Relaxed structures: InGaN2

In InGaN2 at 6 GPa, every N atom was replaced by P, As or Sb. Each began in the structure of InGaN2, and the atoms and the lattice relaxed at 6 GPa within its symmetry.

InGaP2 (P3m1), at 6 GPa, relaxed in PBEsol (Quantum ESPRESSO):
{"group": "P3m1", "cell": {"a": 3.886, "c": 6.459}, "sites": [["Ga", "1a", 0, 0, 0.4994], ["In", "1c", "2/3", "1/3", 0.0052], ["P", "1a", 0, 0, 0.8562], ["P", "1c", "2/3", "1/3", 0.3893]]}

InGaAs2 (P3m1), at 6 GPa, relaxed in PBEsol (Quantum ESPRESSO):
{"group": "P3m1", "cell": {"a": 4.023, "c": 6.684}, "sites": [["As", "1a", 0, 0, 0.857], ["As", "1c", "2/3", "1/3", 0.3887], ["Ga", "1a", 0, 0, 0.499], ["In", "1c", "2/3", "1/3", 0.0052]]}
